Relaxed structures: In2BAs3

One point defect at a time was put into In2BAs3: B vacancy (site 2 of 2); As vacancy (site 1 of 6); As vacancy (site 5 of 6). The perfect cell has 48 atoms. Its lattice was held, and the atoms relaxed.

In2BAs3 (P3m1), relaxed in r2SCAN:
{"group": "P3m1", "cell": {"a": 4.027, "c": 20.087}, "sites": [["As", "1a", 0, 0, 0.1991], ["As", "1a", 0, 0, 0.6474], ["As", "1b", "1/3", "2/3", 0.3312], ["As", "1b", "1/3", "2/3", 0.8308], ["As", "1c", "2/3", "1/3", 0.0141], ["As", "1c", "2/3", "1/3", 0.4645], ["B", "1b", "1/3", "2/3", 0.229], ["B", "1c", "2/3", "1/3", 0.3621], ["In", "1a", 0, 0, 0.0684], ["In", "1a", 0, 0, 0.5177], ["In", "1b", "1/3", "2/3", 0.7011], ["In", "1c", "2/3", "1/3", 0.8847]]}

In2BAs3 (P3m1), relaxed in PBEsol:
{"group": "P3m1", "cell": {"a": 3.998, "c": 20.055}, "sites": [["As", "1a", 0, 0, 0.0144], ["As", "1a", 0, 0, 0.4636], ["As", "1b", "1/3", "2/3", 0.2], ["As", "1b", "1/3", "2/3", 0.6468], ["As", "1c", "2/3", "1/3", 0.3311], ["As", "1c", "2/3", "1/3", 0.8307], ["B", "1a", 0, 0, 0.3612], ["B", "1c", "2/3", "1/3", 0.2288], ["In", "1a", 0, 0, 0.8853], ["In", "1b", "1/3", "2/3", 0.0694], ["In", "1b", "1/3", "2/3", 0.5175], ["In", "1c", "2/3", "1/3", 0.7012]]}

In2BAs3 (P3m1), relaxed in r2SCAN+D3(BJ)-ATM:
{"group": "P3m1", "cell": {"a": 4.008, "c": 20.04}, "sites": [["As", "1a", 0, 0, 0.1993], ["As", "1a", 0, 0, 0.6472], ["As", "1b", "1/3", "2/3", 0.3311], ["As", "1b", "1/3", "2/3", 0.8307], ["As", "1c", "2/3", "1/3", 0.0141], ["As", "1c", "2/3", "1/3", 0.4643], ["B", "1b", "1/3", "2/3", 0.2289], ["B", "1c", "2/3", "1/3", 0.3618], ["In", "1a", 0, 0, 0.0687], ["In", "1a", 0, 0, 0.5178], ["In", "1b", "1/3", "2/3", 0.7012], ["In", "1c", "2/3", "1/3", 0.8849]]}

A neutral B vacancy (site 2 of 2) in In2BAs3 (P3m1), 48-atom cell, relaxed in r2SCAN:
{"group": "P3m1", "cell": {"a": 8.055, "c": 20.087}, "sites": [["As", "1a", 0, 0, 0.018], ["As", "1a", 0, 0, 0.4207], ["As", "1b", "1/3", "2/3", 0.336], ["As", "1b", "1/3", "2/3", 0.823], ["As", "1c", "2/3", "1/3", 0.1977], ["As", "1c", "2/3", "1/3", 0.6543], ["As", "3d", 0.0051, 0.5026, 0.0141], ["As", "3d", 0.163, 0.326, 0.6409], ["As", "3d", 0.1673, 0.3345, 0.2046], ["As", "3d", 0.3308, 0.1654, 0.8319], ["As", "3d", 0.3725, 0.1862, 0.3359], ["As", "3d", 0.5013, 0.0026, 0.468], ["B", "1b", "1/3", "2/3", 0.2347], ["B", "3d", 0.3376, 0.1688, 0.234], ["B", "3d", 0.5183, 0.0366, 0.3669], ["In", "1a", 0, 0, 0.8883], ["In", "1b", "1/3", "2/3", 0.6899], ["In", "1c", "2/3", "1/3", 0.0654], ["In", "1c", "2/3", "1/3", 0.5249], ["In", "3d", 0.0065, 0.5032, 0.8834], ["In", "3d", 0.1493, 0.2985, 0.5085], ["In", "3d", 0.1671, 0.3341, 0.0724], ["In", "3d", 0.3259, 0.1629, 0.7013]]}

A neutral B vacancy (site 2 of 2) in In2BAs3 (P3m1), 48-atom cell, relaxed in PBEsol:
{"group": "P3m1", "cell": {"a": 7.995, "c": 20.055}, "sites": [["As", "1a", 0, 0, 0.0185], ["As", "1a", 0, 0, 0.4053], ["As", "1b", "1/3", "2/3", 0.3365], ["As", "1b", "1/3", "2/3", 0.823], ["As", "1c", "2/3", "1/3", 0.2], ["As", "1c", "2/3", "1/3", 0.6524], ["As", "3d", 0.003, 0.5015, 0.4683], ["As", "3d", 0.0054, 0.5027, 0.015], ["As", "3d", 0.1629, 0.3257, 0.6403], ["As", "3d", 0.1676, 0.3352, 0.2059], ["As", "3d", 0.3314, 0.1657, 0.8322], ["As", "3d", 0.3704, 0.1852, 0.3363], ["B", "1b", "1/3", "2/3", 0.2347], ["B", "3d", 0.3383, 0.1692, 0.2341], ["B", "3d", 0.5148, 0.0297, 0.3669], ["In", "1a", 0, 0, 0.8888], ["In", "1b", "1/3", "2/3", 0.6902], ["In", "1c", "2/3", "1/3", 0.0672], ["In", "1c", "2/3", "1/3", 0.5222], ["In", "3d", 0.0071, 0.5036, 0.8844], ["In", "3d", 0.1417, 0.2834, 0.5075], ["In", "3d", 0.1669, 0.3339, 0.0741], ["In", "3d", 0.326, 0.163, 0.7017]]}

A neutral B vacancy (site 2 of 2) in In2BAs3 (P3m1), 48-atom cell, relaxed in r2SCAN+D3(BJ)-ATM:
{"group": "P3m1", "cell": {"a": 8.016, "c": 20.04}, "sites": [["As", "1a", 0, 0, 0.0182], ["As", "1a", 0, 0, 0.4186], ["As", "1b", "1/3", "2/3", 0.3361], ["As", "1b", "1/3", "2/3", 0.8225], ["As", "1c", "2/3", "1/3", 0.198], ["As", "1c", "2/3", "1/3", 0.6542], ["As", "3d", 0.0052, 0.5026, 0.014], ["As", "3d", 0.1628, 0.3257, 0.6406], ["As", "3d", 0.1672, 0.3344, 0.2047], ["As", "3d", 0.3307, 0.1653, 0.8319], ["As", "3d", 0.3714, 0.1857, 0.3359], ["As", "3d", 0.5009, 0.0018, 0.4681], ["B", "1b", "1/3", "2/3", 0.2347], ["B", "3d", 0.3371, 0.1685, 0.234], ["B", "3d", 0.517, 0.034, 0.3668], ["In", "1a", 0, 0, 0.8887], ["In", "1b", "1/3", "2/3", 0.6896], ["In", "1c", "2/3", "1/3", 0.0657], ["In", "1c", "2/3", "1/3", 0.5249], ["In", "3d", 0.0069, 0.5034, 0.8836], ["In", "3d", 0.1482, 0.2963, 0.5085], ["In", "3d", 0.1672, 0.3344, 0.0728], ["In", "3d", 0.3257, 0.1628, 0.7015]]}

A neutral As vacancy (site 1 of 6) in In2BAs3 (P3m1), 48-atom cell, relaxed in r2SCAN:
{"group": "P3m1", "cell": {"a": 8.055, "c": 20.087}, "sites": [["As", "1a", 0, 0, 0.4644], ["As", "1b", "1/3", "2/3", 0.3292], ["As", "1b", "1/3", "2/3", 0.831], ["As", "1c", "2/3", "1/3", 0.1974], ["As", "1c", "2/3", "1/3", 0.6514], ["As", "3d", 0.0012, 0.5006, 0.0117], ["As", "3d", 0.1629, 0.3258, 0.1972], ["As", "3d", 0.1663, 0.3327, 0.6476], ["As", "3d", 0.3081, 0.1541, 0.8349], ["As", "3d", 0.3339, 0.1669, 0.3303], ["As", "3d", 0.5006, 0.0013, 0.464], ["B", "1a", 0, 0, 0.362], ["B", "1b", "1/3", "2/3", 0.2261], ["B", "3d", 0.3297, 0.1648, 0.2278], ["B", "3d", 0.5018, 0.0036, 0.3611], ["In", "1a", 0, 0, 0.9147], ["In", "1b", "1/3", "2/3", 0.7016], ["In", "1c", "2/3", "1/3", 0.0662], ["In", "1c", "2/3", "1/3", 0.5203], ["In", "3d", 0.155, 0.3099, 0.064], ["In", "3d", 0.1668, 0.3336, 0.5177], ["In", "3d", 0.3296, 0.1648, 0.7042], ["In", "3d", 0.5041, 0.0082, 0.8798]]}

A neutral As vacancy (site 1 of 6) in In2BAs3 (P3m1), 48-atom cell, relaxed in PBEsol:
{"group": "P3m1", "cell": {"a": 7.995, "c": 20.055}, "sites": [["As", "1a", 0, 0, 0.1974], ["As", "1a", 0, 0, 0.6517], ["As", "1b", "1/3", "2/3", 0.4629], ["As", "1c", "2/3", "1/3", 0.3289], ["As", "1c", "2/3", "1/3", 0.8315], ["As", "3d", 0.0008, 0.5004, 0.6472], ["As", "3d", 0.0062, 0.5031, 0.1977], ["As", "3d", 0.1663, 0.3326, 0.3298], ["As", "3d", 0.1854, 0.3707, 0.8356], ["As", "3d", 0.3316, 0.1658, 0.4627], ["As", "3d", 0.336, 0.168, 0.0111], ["B", "1b", "1/3", "2/3", 0.3605], ["B", "1c", "2/3", "1/3", 0.2258], ["B", "3d", 0.1679, 0.3359, 0.2272], ["B", "3d", 0.3299, 0.165, 0.36], ["In", "1a", 0, 0, 0.0658], ["In", "1a", 0, 0, 0.5209], ["In", "1b", "1/3", "2/3", 0.9255], ["In", "1c", "2/3", "1/3", 0.7023], ["In", "3d", 0.0271, 0.5136, 0.0643], ["In", "3d", 0.1687, 0.3374, 0.7052], ["In", "3d", 0.3203, 0.1601, 0.879], ["In", "3d", 0.5001, 0.0003, 0.5177]]}

A neutral As vacancy (site 1 of 6) in In2BAs3 (P3m1), 48-atom cell, relaxed in r2SCAN+D3(BJ)-ATM:
{"group": "P3m1", "cell": {"a": 8.016, "c": 20.04}, "sites": [["As", "1a", 0, 0, 0.4641], ["As", "1b", "1/3", "2/3", 0.329], ["As", "1b", "1/3", "2/3", 0.8309], ["As", "1c", "2/3", "1/3", 0.1973], ["As", "1c", "2/3", "1/3", 0.6511], ["As", "3d", 0.0026, 0.5013, 0.012], ["As", "3d", 0.1632, 0.3265, 0.1973], ["As", "3d", 0.1662, 0.3324, 0.6475], ["As", "3d", 0.3074, 0.1537, 0.8348], ["As", "3d", 0.3339, 0.167, 0.3302], ["As", "3d", 0.5006, 0.0012, 0.4637], ["B", "1a", 0, 0, 0.3616], ["B", "1b", "1/3", "2/3", 0.2258], ["B", "3d", 0.3303, 0.1652, 0.2277], ["B", "3d", 0.5017, 0.0033, 0.3608], ["In", "1a", 0, 0, 0.9154], ["In", "1b", "1/3", "2/3", 0.7018], ["In", "1c", "2/3", "1/3", 0.066], ["In", "1c", "2/3", "1/3", 0.5203], ["In", "3d", 0.1525, 0.305, 0.0641], ["In", "3d", 0.1668, 0.3336, 0.5178], ["In", "3d", 0.33, 0.165, 0.7045], ["In", "3d", 0.5042, 0.0085, 0.8803]]}

A neutral As vacancy (site 5 of 6) in In2BAs3 (P3m1), 48-atom cell, relaxed in r2SCAN:
47
Lattice="8.0548 0 0 -4.0274 6.9757 0 0 0 20.0875" pbc="T T T"
As 2.016 3.478 0.231
As 6.038 3.478 0.231
As 0 6.874 0.165
As 4.027 6.941 0.341
In 4.027 2.241 1.276
In 0 2.333 1.349
In -1.991 5.786 1.402
In 1.991 5.786 1.402
As 4.027 2.302 3.957
As 0 2.371 3.992
As -2.009 5.822 4.047
As 2.008 5.822 4.047
B 1.98 1.21 4.613
B 6.074 1.21 4.613
B 4.027 4.548 4.642
B 0 4.742 4.636
As 1.971 1.304 6.682
As 6.084 1.304 6.682
As 4.027 4.501 6.703
As 0 4.73 6.686
B 2.161 3.431 7.308
B 5.894 3.431 7.308
B 0 0.676 7.448
B 0 6.942 7.356
As 4.027 0.024 9.385
As 2.089 3.561 9.362
As 5.965 3.561 9.362
As 0 0.468 9.463
In -2.142 5.93 10.354
In 2.141 5.93 10.354
In 4.027 2.33 10.569
In 0 2.823 10.781
As -2.019 5.772 12.965
As 2.018 5.772 12.965
As 4.027 2.064 13.177
In 0 4.153 13.487
In 4.027 4.508 13.983
In 1.615 1.141 14.107
In 6.439 1.141 14.107
As 0 4.446 16.326
As 4.027 4.612 16.639
As 2.014 1.076 16.72
As 6.04 1.076 16.72
In 0 6.725 17.579
In -1.98 3.452 17.689
In 1.98 3.452 17.689
In 4.027 6.906 17.825

A neutral As vacancy (site 5 of 6) in In2BAs3 (P3m1), 48-atom cell, relaxed in PBEsol:
47
Lattice="7.9952 0 0 -3.9976 6.9241 0 0 0 20.0546" pbc="T T T"
As -1.992 3.465 0.24
As 1.992 3.465 0.24
As 0 6.86 0.168
As 3.997 6.894 0.341
In 3.997 2.264 1.311
In 0 2.316 1.38
In -1.966 5.76 1.409
In 1.965 5.76 1.409
As 3.997 2.321 3.991
As 0 2.351 4.018
As -1.99 5.803 4.047
As 1.989 5.803 4.047
B 2.005 1.203 4.61
B 5.989 1.203 4.61
B 0 4.656 4.629
B 3.997 4.661 4.622
As 1.997 1.24 6.672
As 5.997 1.24 6.672
As 3.997 4.64 6.688
As 0 4.658 6.684
B 3.997 0.076 7.304
B 0 0.236 7.338
B 2.022 3.5 7.277
B 5.973 3.5 7.277
As 3.997 0.044 9.347
As -2.044 3.561 9.332
As 2.043 3.561 9.332
As 0 0.37 9.405
In -2.098 5.898 10.416
In 2.097 5.898 10.416
In 3.997 2.348 10.519
In 0 2.714 10.704
As -1.915 5.711 13.004
As 1.915 5.711 13.004
As 3.997 2.067 13.122
In 0 3.898 13.4
In 3.997 4.51 13.929
In 1.623 1.146 14.091
In 6.371 1.146 14.091
As 0 4.395 16.255
As 3.997 4.579 16.595
As 2.011 1.078 16.701
As 5.984 1.078 16.701
In 0 6.647 17.556
In -1.954 3.449 17.675
In 1.954 3.449 17.675
In 3.997 6.859 17.797

A neutral As vacancy (site 5 of 6) in In2BAs3 (P3m1), 48-atom cell, relaxed in r2SCAN+D3(BJ)-ATM:
47
Lattice="8.0157 0 0 -4.0078 6.9418 0 0 0 20.0396" pbc="T T T"
As 2.006 3.46 0.231
As 6.009 3.46 0.231
As 0 6.841 0.159
As 4.008 6.906 0.339
In 4.008 2.229 1.281
In 0 2.32 1.353
In -1.98 5.756 1.401
In 1.979 5.756 1.401
As 4.008 2.291 3.954
As 0 2.357 3.987
As -2.001 5.795 4.036
As 2.001 5.795 4.036
B 1.986 1.199 4.602
B 6.029 1.199 4.602
B 4.008 4.575 4.627
B 0 4.687 4.624
As 1.974 1.282 6.666
As 6.041 1.282 6.666
As 4.008 4.525 6.684
As 0 4.685 6.671
B 4.008 0.007 7.331
B 2.105 3.447 7.284
B 5.91 3.447 7.284
B 0 0.561 7.408
As 2.069 3.558 9.338
As 5.946 3.558 9.338
As 4.008 0.043 9.362
As 0 0.451 9.436
In -2.122 5.911 10.351
In 2.121 5.911 10.351
In 4.008 2.339 10.539
In 0 2.797 10.749
As -1.994 5.743 12.949
As 1.994 5.743 12.949
As 4.008 2.054 13.139
In 0 4.089 13.44
In 4.008 4.49 13.95
In 1.602 1.142 14.076
In 6.413 1.142 14.076
As 0 4.414 16.273
As 4.008 4.591 16.598
As 2.01 1.071 16.678
As 6.006 1.071 16.678
In 0 6.679 17.535
In -1.969 3.438 17.651
In 1.968 3.438 17.651
In 4.008 6.877 17.785
